Relaxed structures: SiC

Biaxial strain was applied to SiC in the (10-10) plane. Positive strain is tensile. The atoms and the rest of the lattice relaxed, so that the only stress is the imposed one.

SiC (P3m1), -3% biaxial strain in the (10-10) plane, relaxed in PBE (GPAW):
{"group": "Cm", "cell": {"a": 5.427, "b": 3.006, "c": 12.299, "beta": 90.48}, "sites": [["C", "2a", 0.0063, 0, 0.951], ["C", "2a", 0.1674, 0.5, 0.3504], ["C", "2a", 0.3283, 0, 0.7506], ["C", "2a", 0.3367, 0, 0.1506], ["C", "2a", 0.498, 0.5, 0.5501], ["Si", "2a", 0.1671, 0.5, 0.1994], ["Si", "2a", 0.3285, 0, 0.5993], ["Si", "2a", 0.3365, 0, 0.9997], ["Si", "2a", 0.4978, 0.5, 0.3991], ["Si", "2a", 0.5, 0.5, 0.7997]]}

SiC (P3m1), -1.5% biaxial strain in the (10-10) plane, relaxed in PBE (GPAW):
{"group": "Cm", "cell": {"a": 5.396, "b": 3.053, "c": 12.489, "beta": 90.23}, "sites": [["C", "2a", 0.003, 0, 0.9507], ["C", "2a", 0.167, 0.5, 0.3502], ["C", "2a", 0.3309, 0, 0.7503], ["C", "2a", 0.335, 0, 0.1504], ["C", "2a", 0.4991, 0.5, 0.5499], ["Si", "2a", 0.1669, 0.5, 0.1997], ["Si", "2a", 0.331, 0, 0.5996], ["Si", "2a", 0.3349, 0, 0], ["Si", "2a", 0.499, 0.5, 0.3994], ["Si", "2a", 0.5, 0.5, 0.8]]}

SiC (P3m1), +1.5% biaxial strain in the (10-10) plane, relaxed in PBE (GPAW):
{"group": "Cm", "cell": {"a": 5.343, "b": 3.146, "c": 12.87, "beta": 90.21}, "sites": [["C", "2a", 0.0026, 0, 0.9503], ["C", "2a", 0.1645, 0.5, 0.7499], ["C", "2a", 0.1681, 0.5, 0.15], ["C", "2a", 0.3336, 0, 0.3498], ["C", "2a", 0.4992, 0.5, 0.5495], ["Si", "2a", 0.1646, 0.5, 0.5999], ["Si", "2a", 0.168, 0.5, 0.0004], ["Si", "2a", 0.3336, 0, 0.2001], ["Si", "2a", 0.4991, 0.5, 0.3998], ["Si", "2a", 0.5, 0.5, 0.8003]]}

SiC (P3m1), +3% biaxial strain in the (10-10) plane, relaxed in PBE (GPAW):
{"group": "Cm", "cell": {"a": 5.32, "b": 3.192, "c": 13.06, "beta": 90.41}, "sites": [["C", "2a", 0.0016, 0, 0.4506], ["C", "2a", 0.1661, 0.5, 0.6503], ["C", "2a", 0.3307, 0, 0.8501], ["C", "2a", 0.3374, 0, 0.2502], ["C", "2a", 0.4951, 0.5, 0.0498], ["Si", "2a", 0.0001, 0, 0.1996], ["Si", "2a", 0.0016, 0, 0.6], ["Si", "2a", 0.1662, 0.5, 0.7998], ["Si", "2a", 0.3307, 0, 0.9995], ["Si", "2a", 0.3371, 0, 0.4]]}

SiC (P3m1), +3% biaxial strain in the (10-10) plane, other dimensions held, relaxed in PBE (GPAW):
{"group": "Cm", "cell": {"a": 5.368, "b": 3.192, "c": 13.06, "beta": 90.0}, "sites": [["C", "2a", 0.0012, 0, 0.4505], ["C", "2a", 0.1662, 0.5, 0.6503], ["C", "2a", 0.3312, 0, 0.85], ["C", "2a", 0.3363, 0, 0.2501], ["C", "2a", 0.4962, 0.5, 0.0497], ["Si", "2a", 0.0003, 0, 0.1997], ["Si", "2a", 0.0013, 0, 0.6001], ["Si", "2a", 0.1664, 0.5, 0.7999], ["Si", "2a", 0.3314, 0, 0.9996], ["Si", "2a", 0.3363, 0, 0.4001]]}
